Relaxed structures: Mo3Al

In Mo3Al, one Mo atom in 24 was replaced by Zn, Ga or Ge. All runs used one cell of 32 atoms, in which the atoms and the lattice relaxed.

Mo3Al (Pm-3n), relaxed in r2SCAN+D3(BJ)-ATM:
{"group": "Pm-3n", "cell": {"a": 4.933}, "sites": [["Al", "2a", 0, 0, 0], ["Mo", "6d", 0, 0.25, 0.5]]}

Zn substituting for Mo in Mo3Al (Pm-3n), 1 in 24, relaxed in r2SCAN:
{"group": "I-4m2", "cell": {"a": 9.877, "c": 9.927}, "sites": [["Al", "8i", 0, 0.2494, 0.3727], ["Al", "8i", 0, 0.2528, 0.8734], ["Mo", "2a", 0, 0, 0], ["Mo", "2b", 0, 0, 0.5], ["Mo", "2c", 0, 0.5, 0.25], ["Mo", "4e", 0, 0, 0.2494], ["Mo", "4f", 0, 0.5, 0.0062], ["Mo", "16j", 0.1244, 0.2493, 0.124], ["Mo", "16j", 0.1252, 0.2495, 0.6225], ["Zn", "2d", 0, 0.5, 0.75]]}

Zn substituting for Mo in Mo3Al (Pm-3n), 1 in 24, relaxed in PBEsol:
{"group": "I-4m2", "cell": {"a": 9.828, "c": 9.872}, "sites": [["Al", "8i", 0, 0.2494, 0.3728], ["Al", "8i", 0, 0.2528, 0.8736], ["Mo", "2a", 0, 0, 0], ["Mo", "2b", 0, 0, 0.5], ["Mo", "2c", 0, 0.5, 0.25], ["Mo", "4e", 0, 0, 0.2493], ["Mo", "4f", 0, 0.5, 0.006], ["Mo", "16j", 0.1246, 0.2493, 0.1241], ["Mo", "16j", 0.1253, 0.2494, 0.6226], ["Zn", "2d", 0, 0.5, 0.75]]}

Zn substituting for Mo in Mo3Al (Pm-3n), 1 in 24, relaxed in r2SCAN+D3(BJ)-ATM:
{"group": "I-4m2", "cell": {"a": 9.852, "c": 9.901}, "sites": [["Al", "8i", 0, 0.2494, 0.3728], ["Al", "8i", 0, 0.2529, 0.8734], ["Mo", "2a", 0, 0, 0], ["Mo", "2b", 0, 0, 0.5], ["Mo", "2c", 0, 0.5, 0.25], ["Mo", "4e", 0, 0, 0.2494], ["Mo", "4f", 0, 0.5, 0.006], ["Mo", "16j", 0.1245, 0.2493, 0.1241], ["Mo", "16j", 0.1252, 0.2496, 0.6226], ["Zn", "2d", 0, 0.5, 0.75]]}

Zn substituting for Mo in Mo3Al (Pm-3n), 1 in 24, relaxed in HSE06:
{"group": "I-4m2", "cell": {"a": 9.828, "c": 9.88}, "sites": [["Al", "8i", 0, 0.2495, 0.3723], ["Al", "8i", 0, 0.2528, 0.8729], ["Mo", "2a", 0, 0, 0], ["Mo", "2b", 0, 0, 0.5], ["Mo", "2c", 0, 0.5, 0.25], ["Mo", "4e", 0, 0, 0.2495], ["Mo", "4f", 0, 0.5, 0.0065], ["Mo", "16j", 0.1242, 0.2493, 0.1239], ["Mo", "16j", 0.1254, 0.2492, 0.622], ["Zn", "2d", 0, 0.5, 0.75]]}

Zn substituting for Mo in Mo3Al (Pm-3n), 1 in 24, relaxed in HSEsol:
{"group": "I-4m2", "cell": {"a": 9.772, "c": 9.822}, "sites": [["Al", "8i", 0, 0.2494, 0.3724], ["Al", "8i", 0, 0.253, 0.8729], ["Mo", "2a", 0, 0, 0], ["Mo", "2b", 0, 0, 0.5], ["Mo", "2c", 0, 0.5, 0.25], ["Mo", "4e", 0, 0, 0.2494], ["Mo", "4f", 0, 0.5, 0.0064], ["Mo", "16j", 0.1242, 0.2493, 0.124], ["Mo", "16j", 0.1254, 0.2493, 0.6222], ["Zn", "2d", 0, 0.5, 0.75]]}

Ga substituting for Mo in Mo3Al (Pm-3n), 1 in 24, relaxed in r2SCAN:
{"group": "I-4m2", "cell": {"a": 9.886, "c": 9.92}, "sites": [["Al", "8i", 0, 0.2496, 0.3733], ["Al", "8i", 0, 0.2511, 0.8741], ["Ga", "2d", 0, 0.5, 0.75], ["Mo", "2a", 0, 0, 0], ["Mo", "2b", 0, 0, 0.5], ["Mo", "2c", 0, 0.5, 0.25], ["Mo", "4e", 0, 0, 0.2499], ["Mo", "4f", 0, 0.5, 0.0049], ["Mo", "16j", 0.1241, 0.2499, 0.1241], ["Mo", "16j", 0.1257, 0.2502, 0.6234]]}

Ga substituting for Mo in Mo3Al (Pm-3n), 1 in 24, relaxed in PBEsol:
{"group": "I-4m2", "cell": {"a": 9.838, "c": 9.866}, "sites": [["Al", "8i", 0, 0.2496, 0.3734], ["Al", "8i", 0, 0.2509, 0.8744], ["Ga", "2d", 0, 0.5, 0.75], ["Mo", "2a", 0, 0, 0], ["Mo", "2b", 0, 0, 0.5], ["Mo", "2c", 0, 0.5, 0.25], ["Mo", "4e", 0, 0, 0.2499], ["Mo", "4f", 0, 0.5, 0.0048], ["Mo", "16j", 0.1243, 0.25, 0.1241], ["Mo", "16j", 0.1257, 0.2501, 0.6235]]}

Ga substituting for Mo in Mo3Al (Pm-3n), 1 in 24, relaxed in r2SCAN+D3(BJ)-ATM:
{"group": "I-4m2", "cell": {"a": 9.861, "c": 9.894}, "sites": [["Al", "8i", 0, 0.2496, 0.3733], ["Al", "8i", 0, 0.2511, 0.8741], ["Ga", "2d", 0, 0.5, 0.75], ["Mo", "2a", 0, 0, 0], ["Mo", "2b", 0, 0, 0.5], ["Mo", "2c", 0, 0.5, 0.25], ["Mo", "4e", 0, 0, 0.2499], ["Mo", "4f", 0, 0.5, 0.0048], ["Mo", "16j", 0.1242, 0.2499, 0.1241], ["Mo", "16j", 0.1257, 0.2503, 0.6236]]}

Ga substituting for Mo in Mo3Al (Pm-3n), 1 in 24, relaxed in HSE06:
{"group": "I-4m2", "cell": {"a": 9.837, "c": 9.871}, "sites": [["Al", "8i", 0, 0.2498, 0.373], ["Al", "8i", 0, 0.2509, 0.8736], ["Ga", "2d", 0, 0.5, 0.75], ["Mo", "2a", 0, 0, 0], ["Mo", "2b", 0, 0, 0.5], ["Mo", "2c", 0, 0.5, 0.25], ["Mo", "4e", 0, 0, 0.25], ["Mo", "4f", 0, 0.5, 0.0048], ["Mo", "16j", 0.1239, 0.25, 0.1239], ["Mo", "16j", 0.1259, 0.2501, 0.6232]]}

Ga substituting for Mo in Mo3Al (Pm-3n), 1 in 24, relaxed in HSEsol:
{"group": "I-4m2", "cell": {"a": 9.781, "c": 9.814}, "sites": [["Al", "8i", 0, 0.2497, 0.373], ["Al", "8i", 0, 0.2511, 0.8737], ["Ga", "2d", 0, 0.5, 0.75], ["Mo", "2a", 0, 0, 0], ["Mo", "2b", 0, 0, 0.5], ["Mo", "2c", 0, 0.5, 0.25], ["Mo", "4e", 0, 0, 0.2499], ["Mo", "4f", 0, 0.5, 0.0049], ["Mo", "16j", 0.1239, 0.2499, 0.124], ["Mo", "16j", 0.1259, 0.2503, 0.6232]]}

Ge substituting for Mo in Mo3Al (Pm-3n), 1 in 24, relaxed in r2SCAN:
{"group": "I-4m2", "cell": {"a": 9.9, "c": 9.896}, "sites": [["Al", "8i", 0, 0.2495, 0.8746], ["Al", "8i", 0, 0.2503, 0.3743], ["Ge", "2d", 0, 0.5, 0.75], ["Mo", "2a", 0, 0, 0], ["Mo", "2b", 0, 0, 0.5], ["Mo", "2c", 0, 0.5, 0.25], ["Mo", "4e", 0, 0, 0.2504], ["Mo", "4f", 0, 0.5, 0.0015], ["Mo", "16j", 0.124, 0.2505, 0.1242], ["Mo", "16j", 0.1263, 0.2498, 0.6245]]}

Ge substituting for Mo in Mo3Al (Pm-3n), 1 in 24, relaxed in PBEsol:
{"group": "I-4m2", "cell": {"a": 9.851, "c": 9.842}, "sites": [["Al", "8i", 0, 0.2494, 0.8748], ["Al", "8i", 0, 0.2503, 0.3744], ["Ge", "2d", 0, 0.5, 0.75], ["Mo", "2a", 0, 0, 0], ["Mo", "2b", 0, 0, 0.5], ["Mo", "2c", 0, 0.5, 0.25], ["Mo", "4e", 0, 0, 0.2504], ["Mo", "4f", 0, 0.5, 0.0015], ["Mo", "16j", 0.1241, 0.2506, 0.1242], ["Mo", "16j", 0.1263, 0.2496, 0.6246]]}

Ge substituting for Mo in Mo3Al (Pm-3n), 1 in 24, relaxed in r2SCAN+D3(BJ)-ATM:
{"group": "I-4m2", "cell": {"a": 9.875, "c": 9.869}, "sites": [["Al", "8i", 0, 0.2496, 0.8746], ["Al", "8i", 0, 0.2503, 0.3743], ["Ge", "2d", 0, 0.5, 0.75], ["Mo", "2a", 0, 0, 0], ["Mo", "2b", 0, 0, 0.5], ["Mo", "2c", 0, 0.5, 0.25], ["Mo", "4e", 0, 0, 0.2504], ["Mo", "4f", 0, 0.5, 0.0015], ["Mo", "16j", 0.124, 0.2505, 0.1242], ["Mo", "16j", 0.1263, 0.2499, 0.6246]]}

Ge substituting for Mo in Mo3Al (Pm-3n), 1 in 24, relaxed in HSE06:
{"group": "I-4m2", "cell": {"a": 9.851, "c": 9.843}, "sites": [["Al", "8i", 0, 0.2493, 0.8743], ["Al", "8i", 0, 0.2505, 0.3742], ["Ge", "2d", 0, 0.5, 0.75], ["Mo", "2a", 0, 0, 0], ["Mo", "2b", 0, 0, 0.5], ["Mo", "2c", 0, 0.5, 0.25], ["Mo", "4e", 0, 0, 0.2506], ["Mo", "4f", 0, 0.5, 0.0014], ["Mo", "16j", 0.1238, 0.2505, 0.1241], ["Mo", "16j", 0.1265, 0.2498, 0.6245]]}

Ge substituting for Mo in Mo3Al (Pm-3n), 1 in 24, relaxed in HSEsol:
{"group": "I-4m2", "cell": {"a": 9.793, "c": 9.791}, "sites": [["Al", "8i", 0, 0.2495, 0.8744], ["Al", "8i", 0, 0.2505, 0.3742], ["Ge", "2d", 0, 0.5, 0.75], ["Mo", "2a", 0, 0, 0], ["Mo", "2b", 0, 0, 0.5], ["Mo", "2c", 0, 0.5, 0.25], ["Mo", "4e", 0, 0, 0.2506], ["Mo", "4f", 0, 0.5, 0.0015], ["Mo", "16j", 0.1239, 0.2505, 0.1241], ["Mo", "16j", 0.1265, 0.2499, 0.6245]]}
